Relaxed structures: LiFePO4

One point defect at a time was put into LiFePO4: P-on-Li antisite; O vacancy (3-fold site); Fe vacancy. The perfect cell has 28 atoms. Its lattice was held, and the atoms relaxed.

LiFePO4 (Cmcm), spin-polarized, relaxed in r2SCAN:
{"group": "Cmcm", "cell": {"a": 5.601, "b": 8.215, "c": 6.127}, "sites": [["Fe", "4a", 0, 0, 0], ["Li", "4c", 0, 0.3353, 0.75], ["O", "8f", 0, 0.2441, 0.0444], ["O", "8g", 0.2214, 0.4646, 0.25], ["P", "4c", 0, 0.3501, 0.25]]}

LiFePO4 (Cmcm), spin-polarized, relaxed in PBEsol:
{"group": "Cmcm", "cell": {"a": 5.613, "b": 8.265, "c": 5.964}, "sites": [["Fe", "4a", 0, 0, 0], ["Li", "4c", 0, 0.337, 0.75], ["O", "8f", 0, 0.2432, 0.0395], ["O", "8g", 0.2204, 0.467, 0.25], ["P", "4c", 0, 0.3501, 0.25]]}

A neutral P-on-Li antisite in LiFePO4 (Cmcm), 28-atom cell, spin-polarized, relaxed in r2SCAN:
{"group": "Imm2", "cell": {"a": 5.601, "b": 12.255, "c": 8.215}, "sites": [["Fe", "4d", 0, 0.1131, 0.0087], ["Fe", "4d", 0, 0.3873, 0.0005], ["Li", "2b", 0, 0.5, 0.3222], ["Li", "4d", 0, 0.248, 0.674], ["O", "4c", 0.2091, 0.5, 0.5139], ["O", "4c", 0.2267, 0, 0.5493], ["O", "4d", 0, 0.1036, 0.7608], ["O", "4d", 0, 0.156, 0.2481], ["O", "4d", 0, 0.3557, 0.2483], ["O", "4d", 0, 0.3974, 0.7468], ["O", "8e", 0.2236, 0.252, 0.4715], ["P", "2a", 0, 0, 0.2702], ["P", "2a", 0, 0, 0.6588], ["P", "2b", 0, 0.5, 0.6404], ["P", "4d", 0, 0.2576, 0.3608]]}

A neutral P-on-Li antisite in LiFePO4 (Cmcm), 28-atom cell, spin-polarized, relaxed in PBEsol:
{"group": "Imm2", "cell": {"a": 5.613, "b": 11.929, "c": 8.265}, "sites": [["Fe", "4d", 0, 0.1125, 0.0087], ["Fe", "4d", 0, 0.39, 0.0016], ["Li", "2b", 0, 0.5, 0.3318], ["Li", "4d", 0, 0.2479, 0.6696], ["O", "4c", 0.2081, 0.5, 0.5178], ["O", "4c", 0.2224, 0, 0.5438], ["O", "4d", 0, 0.1054, 0.7627], ["O", "4d", 0, 0.1571, 0.243], ["O", "4d", 0, 0.3603, 0.2464], ["O", "4d", 0, 0.3943, 0.7527], ["O", "8e", 0.2229, 0.2525, 0.4713], ["P", "2a", 0, 0, 0.2663], ["P", "2a", 0, 0, 0.6575], ["P", "2b", 0, 0.5, 0.6464], ["P", "4d", 0, 0.2597, 0.3601]]}

A neutral Fe vacancy in LiFePO4 (Cmcm), 28-atom cell, spin-polarized, relaxed in r2SCAN:
{"group": "C2/m", "cell": {"a": 14.754, "b": 5.601, "c": 8.215, "beta": 123.84}, "sites": [["Fe", "2a", 0, 0, 0], ["Fe", "4i", 0.2372, 0.5, 0.7338], ["Li", "4i", 0.1181, 0, 0.4587], ["Li", "4i", 0.1195, 0.5, 0.9391], ["O", "4i", 0.0233, 0.5, 0.2642], ["O", "4i", 0.0286, 0, 0.7872], ["O", "4i", 0.2291, 0.5, 0.4842], ["O", "4i", 0.2322, 0, 0.9997], ["O", "8j", 0.1319, 0.2719, 0.1624], ["O", "8j", 0.1363, 0.2189, 0.6749], ["P", "4i", 0.1259, 0.5, 0.2711], ["P", "4i", 0.1328, 0, 0.7859]]}

A neutral Fe vacancy in LiFePO4 (Cmcm), 28-atom cell, spin-polarized, relaxed in PBEsol:
{"group": "C2/m", "cell": {"a": 14.512, "b": 5.613, "c": 8.265, "beta": 124.72}, "sites": [["Fe", "2a", 0, 0, 0], ["Fe", "4i", 0.2354, 0.5, 0.7327], ["Li", "4i", 0.1196, 0, 0.4621], ["Li", "4i", 0.1216, 0.5, 0.9497], ["O", "4i", 0.02, 0.5, 0.2672], ["O", "4i", 0.0253, 0, 0.7869], ["O", "4i", 0.2312, 0.5, 0.4874], ["O", "4i", 0.2338, 0, 0.0021], ["O", "8j", 0.1296, 0.273, 0.1608], ["O", "8j", 0.1343, 0.2183, 0.6725], ["P", "4i", 0.1241, 0.5, 0.272], ["P", "4i", 0.1317, 0, 0.7851]]}
